Crystal record: Co2Pd3Ni4 (C2/m)

The starting structure is a calculated one from the Alexandria database (agm005650936).

We optimised the atoms and lattice with plane-wave PBEsol in VASP, keeping the symmetry. We then ran r2SCAN (VASP) on the result. For comparison we relaxed it with the machine-learned potential PET-OMat-S.

Computing times, on virtual CPUs of a shared Intel Xeon server
Method | k-points | One run
PBEsol (VASP) | 9×9×6 | not given
r2SCAN (VASP) | 9×9×6 | not given
PET-OMat-S | n/a | under 1 s on 1 CPU
PBEsol+DMFT (w2dynamics) | 10×10×6 | 20 min on 16 CPUs
One run is the wall time to compute the 9-atom cell from scratch, at fixed geometry with those k-points, plus any analysis of its bands, orbitals and charges, which differs between methods. DMFT's k-points and times are for primitive cells, which can have fewer atoms, and one run covers its bands and all the iterations of its loop.

The density of states is a broadened average over interpolated bands, and can be 20% or more from the value at the Fermi level itself. The spins were started parallel, and another order may lie lower.

The crystal is monoclinic (C2/m). Its primitive cell in JSON:
{"lattice_angstrom": [[5.3981, -1.8058, -0.0065], [5.3981, 1.8058, -0.0065], [-1.7382, 0.0, 5.5075]], "species": ["Co", "Co", "Ni", "Ni", "Ni", "Ni", "Pd", "Pd", "Pd"], "fractional": [[0.2268, 0.2268, 0.335], [0.7732, 0.7732, 0.665], [0.122, 0.122, 0.6727], [0.878, 0.878, 0.3273], [0.3259, 0.3259, 0.0031], [0.6741, 0.6741, 0.9969], [0.0, 0.0, 0.0], [0.439, 0.439, 0.6607], [0.561, 0.561, 0.3393]]}

Property | PBEsol | PET-OMat-S | r2SCAN
Formation energy (eV/atom) | 0.040 | 0.030 | n/a
Spin moment per atom (μB) | 0.82 | n/a | 0.86
Volume per atom (Å³) | 11.93 | 12.43 | n/a
Bulk modulus (GPa) | n/a | 178 | n/a
Density of states at E_F (states/eV per atom) | 1.13 | n/a | 0.88

It has no band gap in PBEsol, and the states at the Fermi level are mainly Ni d and Co d. Dynamical mean-field theory (PBEsol+DMFT in w2dynamics; U = 7.3 eV and J = 0.88 eV on Co d; U = 8.5 eV and J = 0.93 eV on Ni d; U = 5.1 eV and J = 0.7 eV on Pd d) describes the paramagnet at 600 K. Such results depend on U and J. The paramagnet is a bad metal, in which d electrons of Co scatter too strongly to form quasiparticles, so it has no mass enhancement. It has unscreened d moments of up to 1.6 μB.

At 0 K, PET-OMat-S finds no imaginary vibration in a supercell of 72 atoms. In PBEsol it is unstable against its elements.